Trigonal Hg4MgS5 from first principles

Hg4MgS5 was built from Pb4CdS5 (R-3m) by replacing Cd by Mg, then replacing Pb by Hg.

The geometry is from r2SCAN (our DFT code, 500 eV cutoff) under symmetry constraints. Values from the hybrid HSE06 (our DFT code) and PBEsol (our DFT code) follow a separate relaxation.

Computing times, on virtual CPUs of a shared AMD EPYC server
Method | k-points | One run
r2SCAN (our DFT code) | 9×9×9 | 1.8 min on 1 CPU
PBEsol (our DFT code) | 9×9×9 | 68 s on 1 CPU
TPSS (VASP) | 9×9×9 | not given
HISS (our DFT code) | 9×9×9 | 45 s on 16 CPUs
HSE06 (our DFT code) | 9×9×9 | 42 s on 16 CPUs
One run is the wall time to compute the 10-atom cell from scratch, at fixed geometry with those k-points, plus any analysis of its bands, orbitals and charges, which differs between methods.

A machine-learned potential finds that this structure, once disturbed, distorts and gains at least 88 meV per atom. The formation energy's elemental references include the S8 molecule. HSE06 tends to make a metal's bands too wide and its moments too large, so a GGA is often nearer to measurement. The density of states is a broadened average over interpolated bands, and can be 20% or more from the value at the Fermi level itself.

data_Hg4MgS5
_symmetry_space_group_name_H-M 'R-3m'
_symmetry_Int_Tables_number 166
_cell_length_a 3.86
_cell_length_b 3.86
_cell_length_c 47.517
_cell_angle_alpha 90
_cell_angle_beta 90
_cell_angle_gamma 120
loop_
_atom_site_label
_atom_site_fract_x
_atom_site_fract_y
_atom_site_fract_z
S1 0 0 0.5
S2 0 0 0.0985
S3 0 0 0.3033
Mg1 0 0 0
Hg1 0 0 0.2006
Hg2 0 0 0.3982

At 0 K, r2SCAN finds it unstable, with imaginary vibration at the zone centre (down to 161i cm⁻¹).

Property | Method and value
Formation energy (eV/atom) | r2SCAN gives −0.372, HSE06 gives −0.307, PBEsol gives −0.329
Volume per atom (Å³) | r2SCAN gives 20.44, HSE06 gives 20.31, PBEsol gives 19.81
Density of states at E_F (states/eV per atom) | r2SCAN gives 0.34, HSE06 gives 0.24, PBEsol gives 0.38
Highest phonon at Γ (cm⁻¹) | r2SCAN gives 265

It has no band gap in r2SCAN, and the states at the Fermi level are mainly S p. It has none in HISS or HSE06 either. With 13×13×13 k-points in place of 9×9×9, r2SCAN gives a density of states at E_F of 0.38 states/eV per atom. Local-orbital PBEsol in the program SIESTA disagrees on the formation energy, giving −0.673 eV/atom.